Relaxed structures: Y2AlSi2

The amount of In in Y2AlSi2 was varied, by putting it in place of one Al atom in cells of 35 and 20 atoms. In each cell the atoms and the lattice relaxed.

In substituting for Al in Y2AlSi2 (Immm), 14.3% In, relaxed in r2SCAN (VASP):
{"group": "C2/m", "cell": {"a": 17.711, "b": 8.741, "c": 10.011, "beta": 111.71}, "sites": [["Al", "4i", 0.071, 0.5, 0.7144], ["Al", "4i", 0.1436, 0, 0.4296], ["Al", "4i", 0.2137, 0.5, 0.1431], ["In", "2a", 0, 0, 0], ["Si", "4i", 0.0117, 0, 0.7353], ["Si", "4i", 0.0597, 0.5, 0.9699], ["Si", "4i", 0.0829, 0.5, 0.459], ["Si", "4i", 0.1325, 0, 0.6836], ["Si", "4i", 0.16, 0, 0.1788], ["Si", "4i", 0.2027, 0.5, 0.3989], ["Si", "4i", 0.2242, 0.5, 0.8875], ["Y", "4h", 0, 0.2123, 0.5], ["Y", "8j", 0.0723, 0.2898, 0.2164], ["Y", "8j", 0.1432, 0.2104, 0.9283], ["Y", "8j", 0.2139, 0.2885, 0.6419]]}

In substituting for Al in Y2AlSi2 (Immm), 14.3% In, relaxed in PBEsol (VASP):
{"group": "C2/m", "cell": {"a": 17.568, "b": 8.647, "c": 9.934, "beta": 111.67}, "sites": [["Al", "4i", 0.071, 0.5, 0.7144], ["Al", "4i", 0.1436, 0, 0.4294], ["Al", "4i", 0.2137, 0.5, 0.1431], ["In", "2a", 0, 0, 0], ["Si", "4i", 0.0113, 0, 0.7358], ["Si", "4i", 0.06, 0.5, 0.9698], ["Si", "4i", 0.0827, 0.5, 0.4591], ["Si", "4i", 0.1326, 0, 0.6835], ["Si", "4i", 0.1594, 0, 0.1788], ["Si", "4i", 0.203, 0.5, 0.3989], ["Si", "4i", 0.224, 0.5, 0.8876], ["Y", "4h", 0, 0.2118, 0.5], ["Y", "8j", 0.0722, 0.2902, 0.2163], ["Y", "8j", 0.1432, 0.2098, 0.9284], ["Y", "8j", 0.2138, 0.2891, 0.642]]}

In substituting for Al in Y2AlSi2 (Immm), 25% In, relaxed in r2SCAN (VASP):
{"group": "Fmmm", "cell": {"a": 8.23, "b": 11.56, "c": 17.447}, "sites": [["Al", "4b", 0, 0, 0.5], ["Al", "8f", 0.25, 0.25, 0.25], ["In", "4a", 0, 0, 0], ["Si", "16m", 0, 0.1046, 0.2495], ["Si", "16o", 0.2409, 0.1482, 0.5], ["Y", "16m", 0, 0.25, 0.1062], ["Y", "16n", 0.2473, 0, 0.3548]]}

In substituting for Al in Y2AlSi2 (Immm), 25% In, relaxed in PBEsol (VASP):
{"group": "Fmmm", "cell": {"a": 8.169, "b": 11.455, "c": 17.264}, "sites": [["Al", "4b", 0, 0, 0.5], ["Al", "8f", 0.25, 0.25, 0.25], ["In", "4a", 0, 0, 0], ["Si", "16m", 0, 0.1051, 0.2496], ["Si", "16o", 0.2413, 0.1475, 0.5], ["Y", "16m", 0, 0.2499, 0.1058], ["Y", "16n", 0.2475, 0, 0.3546]]}
